Relaxed structures: CaV3Sb4

In CaV3Sb4, one V atom in 12 (site 1 of 2) was replaced by Nb or W. All runs used one cell of 32 atoms, in which the atoms and the lattice relaxed.

CaV3Sb4 (Fmmm), relaxed in HSE03:
{"group": "Fmmm", "cell": {"a": 5.561, "b": 9.674, "c": 24.034}, "sites": [["Ca", "8i", 0, 0, 0.1942], ["Sb", "8h", 0, 0.1694, 0.5], ["Sb", "8i", 0, 0, 0.0628], ["Sb", "16m", 0, 0.1596, 0.3183], ["V", "8i", 0, 0, 0.4108], ["V", "16j", 0.25, 0.25, 0.0918]]}

Nb substituting for V (site 1 of 2) in CaV3Sb4 (Fmmm), 1 in 12, relaxed in r2SCAN (doubtful: the cell, or its vacuum, may be too small for this result):
32
Lattice="5.6164 0 0 -2.8082 -4.9092 0 0 0 -24.1885" pbc="T T T"
Sb 0 -3.186 -24.124
Sb 2.808 -1.723 -24.124
Sb 0 0 -22.604
V 2.808 0 -22.018
V -1.404 -2.455 -21.909
V 1.404 -2.455 -21.909
Sb 0 -3.362 -19.771
Sb 2.808 -1.547 -19.771
Ca 0 0 -19.462
Ca 2.808 0 -16.792
Sb 2.808 -3.353 -16.482
Sb 0 -1.556 -16.482
V -1.404 -2.455 -14.332
V 1.404 -2.455 -14.332
V 0 0 -14.25
Sb 2.808 0 -13.649
Sb 2.808 -3.237 -12.116
Sb 0 -1.673 -12.116
Sb 2.808 0 -10.58
V 0 0 -9.982
V -1.404 -2.455 -9.901
V 1.404 -2.455 -9.901
Sb 2.808 -3.357 -7.751
Sb 0 -1.552 -7.751
Ca 2.808 0 -7.427
Ca 0 0 -4.701
Sb 0 -3.273 -4.441
Sb 2.808 -1.637 -4.441
V -1.404 -2.455 -2.212
V 1.404 -2.455 -2.212
Nb 2.808 0 -2.158
Sb 0 0 -1.503

Nb substituting for V (site 1 of 2) in CaV3Sb4 (Fmmm), 1 in 12, relaxed in PBEsol (doubtful: the cell, or its vacuum, may be too small for this result):
32
Lattice="5.5551 0 0 -2.7775 -4.8538 0 0 0 -23.8226" pbc="T T T"
Sb 0 -3.158 -23.759
Sb 2.778 -1.696 -23.759
Sb 0 0 -22.263
V 2.778 0 -21.651
V -1.389 -2.427 -21.554
V 1.389 -2.427 -21.554
Sb 0 -3.308 -19.414
Sb 2.778 -1.545 -19.414
Ca 0 0 -19.182
Ca 2.778 0 -16.524
Sb 2.778 -3.301 -16.289
Sb 0 -1.553 -16.289
V -1.389 -2.427 -14.139
V 1.389 -2.427 -14.139
V 0 0 -14.067
Sb 2.778 0 -13.443
Sb 2.778 -3.206 -11.932
Sb 0 -1.648 -11.932
Sb 2.778 0 -10.416
V 0 0 -9.797
V -1.389 -2.427 -9.727
V 1.389 -2.427 -9.727
Sb 2.778 -3.305 -7.575
Sb 0 -1.549 -7.575
Ca 2.778 0 -7.325
Ca 0 0 -4.621
Sb 0 -3.232 -4.432
Sb 2.778 -1.621 -4.432
V -1.389 -2.427 -2.207
V 1.389 -2.427 -2.207
Nb 2.778 0 -2.154
Sb 0 0 -1.482

Nb substituting for V (site 1 of 2) in CaV3Sb4 (Fmmm), 1 in 12, relaxed in HSE06 (doubtful: the cell, or its vacuum, may be too small for this result):
32
Lattice="5.5676 0 0 -2.7838 -4.8655 0 0 0 -24.0837" pbc="T T T"
Sb 0 -3.168 -24.015
Sb 2.784 -1.698 -24.015
Sb 0 0 -22.526
V 2.784 0 -21.91
V -1.392 -2.433 -21.814
V 1.392 -2.433 -21.814
Sb 0 -3.327 -19.679
Sb 2.784 -1.538 -19.679
Ca 0 0 -19.38
Ca 2.784 0 -16.715
Sb 2.784 -3.321 -16.417
Sb 0 -1.544 -16.417
V -1.392 -2.433 -14.269
V 1.392 -2.433 -14.269
V 0 0 -14.196
Sb 2.784 0 -13.57
Sb 2.784 -3.215 -12.068
Sb 0 -1.65 -12.068
Sb 2.784 0 -10.565
V -1.392 -2.433 -9.868
V 1.392 -2.433 -9.868
V 0 0 -9.935
Sb 2.784 -3.32 -7.72
Sb 0 -1.545 -7.72
Ca 2.784 0 -7.402
Ca 0 0 -4.674
Sb 0 -3.243 -4.422
Sb 2.784 -1.623 -4.422
V -1.392 -2.433 -2.192
V 1.392 -2.433 -2.192
Nb 2.784 0 -2.152
Sb 0 0 -1.467

Nb substituting for V (site 1 of 2) in CaV3Sb4 (Fmmm), 1 in 12, relaxed in HSE03 (doubtful: the cell, or its vacuum, may be too small for this result):
32
Lattice="5.5745 0 0 -2.7872 -4.8711 0 0 0 -24.1142" pbc="T T T"
Sb 0 -3.171 -24.047
Sb 2.787 -1.7 -24.047
Sb 0 0 -22.554
V 2.787 0 -21.938
V -1.394 -2.436 -21.843
V 1.394 -2.436 -21.843
Sb 0 -3.328 -19.704
Sb 2.787 -1.543 -19.704
Ca 0 0 -19.405
Ca 2.787 0 -16.737
Sb 2.787 -3.322 -16.437
Sb 0 -1.549 -16.437
V -1.394 -2.436 -14.286
V 1.394 -2.436 -14.286
V 0 0 -14.215
Sb 2.787 0 -13.588
Sb 2.787 -3.219 -12.082
Sb 0 -1.652 -12.082
Sb 2.787 0 -10.573
V -1.394 -2.436 -9.879
V 1.394 -2.436 -9.879
V 0 0 -9.946
Sb 2.787 -3.322 -7.728
Sb 0 -1.549 -7.728
Ca 2.787 0 -7.409
Ca 0 0 -4.682
Sb 0 -3.245 -4.43
Sb 2.787 -1.626 -4.43
V -1.394 -2.436 -2.197
V 1.394 -2.436 -2.197
Nb 2.787 0 -2.157
Sb 0 0 -1.474

W substituting for V (site 1 of 2) in CaV3Sb4 (Fmmm), 1 in 12, relaxed in r2SCAN (doubtful: the cell, or its vacuum, may be too small for this result):
32
Lattice="5.6057 0 0 -2.8029 -4.8831 0 0 0 -24.1545" pbc="T T T"
Sb 0 -3.192 -24.132
Sb 2.803 -1.691 -24.132
Sb 0 0 -22.593
V 2.803 0 -22.002
V -1.401 -2.442 -21.917
V 1.401 -2.442 -21.917
Sb 0 -3.335 -19.76
Sb 2.803 -1.548 -19.76
Ca 0 0 -19.445
Ca 2.803 0 -16.765
Sb 2.803 -3.33 -16.455
Sb 0 -1.553 -16.455
V -1.401 -2.442 -14.297
V 1.401 -2.442 -14.297
V 0 0 -14.224
Sb 2.803 0 -13.615
Sb 2.803 -3.222 -12.081
Sb 0 -1.661 -12.081
Sb 2.803 0 -10.545
V -1.401 -2.442 -9.864
V 1.401 -2.442 -9.864
V 0 0 -9.937
Sb 2.803 -3.333 -7.706
Sb 0 -1.55 -7.706
Ca 2.803 0 -7.395
Ca 0 0 -4.662
Sb 0 -3.299 -4.444
Sb 2.803 -1.584 -4.444
V -1.401 -2.442 -2.232
V 1.401 -2.442 -2.232
W 2.803 0 -2.164
Sb 0 0 -1.506

W substituting for V (site 1 of 2) in CaV3Sb4 (Fmmm), 1 in 12, relaxed in PBEsol (doubtful: the cell, or its vacuum, may be too small for this result):
32
Lattice="5.5452 0 0 -2.7726 -4.8293 0 0 0 -23.7867" pbc="T T T"
Sb 0 -3.161 -23.761
Sb 2.773 -1.668 -23.761
Sb 0 0 -22.242
V -1.386 -2.415 -21.556
V 1.386 -2.415 -21.556
V 2.773 0 -21.633
Sb 0 -3.284 -19.401
Sb 2.773 -1.545 -19.401
Ca 0 0 -19.158
Ca 2.773 0 -16.497
Sb 2.773 -3.28 -16.262
Sb 0 -1.549 -16.262
V -1.386 -2.415 -14.105
V 1.386 -2.415 -14.105
V 0 0 -14.04
Sb 2.773 0 -13.412
Sb 2.773 -3.191 -11.898
Sb 0 -1.638 -11.898
Sb 2.773 0 -10.384
V 0 0 -9.755
V -1.386 -2.415 -9.69
V 1.386 -2.415 -9.69
Sb 2.773 -3.284 -7.532
Sb 0 -1.546 -7.532
Ca 2.773 0 -7.3
Ca 0 0 -4.58
Sb 0 -3.249 -4.436
Sb 2.773 -1.581 -4.436
V -1.386 -2.415 -2.225
V 1.386 -2.415 -2.225
W 2.773 0 -2.165
Sb 0 0 -1.479

W substituting for V (site 1 of 2) in CaV3Sb4 (Fmmm), 1 in 12, relaxed in HSE06 (doubtful: the cell, or its vacuum, may be too small for this result):
32
Lattice="5.5554 0 0 -2.7777 -4.8407 0 0 0 -24.0268" pbc="T T T"
Sb 0 -3.165 -24.006
Sb 2.778 -1.676 -24.006
Sb 0 0 -22.493
V 2.778 0 -21.88
V -1.389 -2.42 -21.803
V 1.389 -2.42 -21.803
Sb 0 -3.303 -19.651
Sb 2.778 -1.538 -19.651
Ca 0 0 -19.346
Ca 2.778 0 -16.674
Sb 2.778 -3.297 -16.373
Sb 0 -1.543 -16.373
V -1.389 -2.42 -14.217
V 1.389 -2.42 -14.217
V 0 0 -14.154
Sb 2.778 0 -13.521
Sb 2.778 -3.2 -12.014
Sb 0 -1.641 -12.014
Sb 2.778 0 -10.509
V 0 0 -9.875
V -1.389 -2.42 -9.808
V 1.389 -2.42 -9.808
Sb 2.778 -3.3 -7.655
Sb 0 -1.541 -7.655
Ca 2.778 0 -7.357
Ca 0 0 -4.623
Sb 0 -3.28 -4.441
Sb 2.778 -1.56 -4.441
V -1.389 -2.42 -2.224
V 1.389 -2.42 -2.224
W 2.778 0 -2.154
Sb 0 0 -1.482

W substituting for V (site 1 of 2) in CaV3Sb4 (Fmmm), 1 in 12, relaxed in HSE03 (doubtful: the cell, or its vacuum, may be too small for this result):
32
Lattice="5.5629 0 0 -2.7814 -4.8459 0 0 0 -24.0682" pbc="T T T"
Sb 0 -3.17 -24.046
Sb 2.781 -1.676 -24.046
Sb 0 0 -22.529
V 2.781 0 -21.915
V -1.391 -2.423 -21.841
V 1.391 -2.423 -21.841
Sb 0 -3.304 -19.684
Sb 2.781 -1.542 -19.684
Ca 0 0 -19.378
Ca 2.781 0 -16.702
Sb 2.781 -3.299 -16.401
Sb 0 -1.547 -16.401
V -1.391 -2.423 -14.242
V 1.391 -2.423 -14.242
V 0 0 -14.18
Sb 2.781 0 -13.547
Sb 2.781 -3.204 -12.037
Sb 0 -1.642 -12.037
Sb 2.781 0 -10.527
V 0 0 -9.893
V -1.391 -2.423 -9.829
V 1.391 -2.423 -9.829
Sb 2.781 -3.301 -7.671
Sb 0 -1.545 -7.671
Ca 2.781 0 -7.371
Ca 0 0 -4.635
Sb 0 -3.277 -4.444
Sb 2.781 -1.569 -4.444
V -1.391 -2.423 -2.225
V 1.391 -2.423 -2.225
W 2.781 0 -2.16
Sb 0 0 -1.484
